Relaxed structures: Au4Ag

Films of Au4Ag with (10-11) faces were cut to different thicknesses. Each has the bulk's composition, and bare surfaces. Indices refer to the conventional cell of the ordered crystal (R-3m). On the cubic axes of the simpler crystal in which Ag and Au aren't told apart, (10-11) is of the type {733}. The in-plane lattice was held at the bulk's, and all atoms relaxed.

The (10-11) surface of Au4Ag (R-3m), 5.0 Å film, relaxed in PBEsol:
10
Lattice="2.887 0 0 -1.4435 11.7555 0 0 0 17.458" pbc="T T F"
Au 0 3.848 6.543
Au 0 1.256 7.506
Ag 1.443 6.001 7.479
Au 0 10.658 7.462
Au 0 8.123 8.51
Au 1.443 3.29 8.948
Au 1.443 0.756 9.996
Ag 0 5.413 9.979
Au 1.443 10.157 9.952
Au 1.443 7.566 10.915

The (10-11) surface of Au4Ag (R-3m), 7.4 Å film, relaxed in PBEsol:
15
Lattice="2.887 0 0 -1.4435 11.7555 0 0 0 19.937" pbc="T T F"
Au 0 3.662 6.615
Au 0 10.572 7.188
Ag 1.443 5.904 7.437
Au 0 1.124 7.813
Au 0 8.068 8.437
Au 1.443 3.364 8.995
Au 1.443 10.335 9.588
Ag 0 5.621 9.968
Au 1.443 0.908 10.349
Au 1.443 7.878 10.942
Au 0 3.174 11.5
Au 0 10.118 12.124
Ag 1.443 5.338 12.5
Au 0 0.67 12.749
Au 0 7.58 13.322

The (10-11) surface of Au4Ag (R-3m), 9.9 Å film, relaxed in PBEsol:
20
Lattice="2.887 0 0 -1.4435 11.7555 0 0 0 22.4159" pbc="T T F"
Au 0 3.617 6.662
Au 0 10.557 7.092
Ag 1.443 5.876 7.43
Au 0 1.069 7.866
Au 0 8.06 8.398
Au 1.443 3.301 9.03
Au 1.443 10.321 9.493
Ag 0 5.62 9.938
Au 1.443 0.866 10.454
Au 1.443 7.86 10.941
Au 0 3.211 11.475
Au 0 10.206 11.962
Ag 1.443 5.452 12.478
Au 0 0.75 12.923
Au 0 7.77 13.386
Au 1.443 3.012 14.018
Au 1.443 10.002 14.55
Ag 0 5.196 14.986
Au 1.443 0.514 15.324
Au 1.443 7.454 15.754
